Relaxed structures: Sc5In2N7

In Sc5In2N7, one N atom in 14 (next to 6 Sc) was replaced by C, O or S. All runs used one cell of 28 atoms, in which the atoms and the lattice relaxed.

Sc5In2N7 (C2/m), relaxed in PBE:
{"group": "C2/m", "cell": {"a": 10.654, "b": 3.242, "c": 9.714, "beta": 95.71}, "sites": [["In", "4i", 0.2134, 0.5, 0.3534], ["N", "2b", 0, 0.5, 0], ["N", "4i", 0.0633, 0, 0.2804], ["N", "4i", 0.1368, 0.5, 0.5724], ["N", "4i", 0.2134, 0, 0.8645], ["Sc", "2c", 0, 0, 0.5], ["Sc", "4i", 0.0711, 0.5, 0.788], ["Sc", "4i", 0.1428, 0, 0.0695]]}

C substituting for N (next to 6 Sc) in Sc5In2N7 (C2/m), 1 in 14, spin-polarized, relaxed in PBE:
28
Lattice="5.3405 1.6275 -0.0006 0.0029 6.5002 0.0021 -0.9744 -3.2475 9.6963" pbc="T T T"
N 0.001 1.625 0.001
C 0.002 4.875 0.002
Sc 1.464 3.241 0.689
Sc 1.471 6.508 0.683
N 2.929 1.633 1.321
N 2.933 4.871 1.327
Sc 4.38 3.254 2.056
Sc 4.371 6.502 2.074
N 0.406 0.009 2.735
N 0.403 3.244 2.735
In 1.937 1.629 3.434
In 1.933 4.875 3.425
N 3.464 3.254 4.148
N 3.462 0.002 4.153
Sc -0.486 0.001 4.849
Sc -0.485 3.251 4.85
N 0.906 1.628 5.544
N 0.906 4.877 5.55
In 2.431 0.001 6.263
In 2.437 3.255 6.274
N 3.962 1.622 6.962
N 3.967 4.886 6.964
Sc -0.012 -1.624 7.641
Sc 0 1.628 7.624
N 1.438 -0.003 8.375
N 1.438 3.259 8.372
Sc 2.903 -1.611 9.007
Sc 2.899 1.622 9.016

O substituting for N (next to 6 Sc) in Sc5In2N7 (C2/m), 1 in 14, relaxed in PBE:
28
Lattice="5.3253 1.6182 0.0022 -0.0013 6.4772 0.0003 -0.9638 -3.2379 9.6608" pbc="T T T"
N 0 1.619 0
O -0.001 4.858 0
Sc 1.465 3.208 0.687
Sc 1.479 6.507 0.678
N 2.931 1.612 1.306
N 2.932 4.867 1.308
Sc 4.356 3.237 2.033
Sc 4.332 6.476 2.087
N 0.415 -0.008 2.709
N 0.413 3.246 2.705
In 1.925 1.623 3.421
In 1.927 4.853 3.416
N 3.46 0.001 4.121
N 3.45 3.237 4.131
Sc -0.482 0 4.83
Sc -0.483 3.239 4.831
N 0.9 1.618 5.542
N 0.909 4.859 5.533
In 2.436 -0.004 6.242
In 2.432 3.243 6.247
N 3.946 1.626 6.955
N 3.947 4.85 6.959
Sc 0.005 -1.618 7.63
Sc 0.027 1.62 7.576
N 1.43 0.007 8.357
N 1.428 3.229 8.356
Sc 2.896 -1.589 8.976
Sc 2.881 1.589 8.986

S substituting for N (next to 6 Sc) in Sc5In2N7 (C2/m), 1 in 14, relaxed in PBE:
28
Lattice="5.3937 1.6396 0.0021 -0.0005 6.5602 -0.004 -0.9749 -3.286 9.776" pbc="T T T"
N 0 1.64 -0.001
S 0 4.92 -0.003
Sc 1.582 6.659 0.71
Sc 1.534 3.168 0.761
N 2.986 1.647 1.356
N 2.985 4.914 1.353
Sc 4.429 3.275 2.062
Sc 4.342 6.549 2.235
N 0.43 0.003 2.78
N 0.416 3.27 2.773
In 1.931 4.899 3.449
In 1.939 1.653 3.5
N 3.498 -0.003 4.202
N 3.492 3.276 4.184
Sc -0.488 -0.003 4.887
Sc -0.488 3.277 4.885
N 0.921 1.636 5.574
N 0.926 4.918 5.588
In 2.48 -0.019 6.276
In 2.487 3.294 6.323
N 3.989 1.631 6.996
N 4.002 4.924 6.999
Sc 0.076 1.645 7.537
Sc -0.01 -1.641 7.714
N 1.432 -0.013 8.42
N 1.433 3.28 8.419
Sc 2.884 -1.535 9.015
Sc 2.836 1.535 9.062
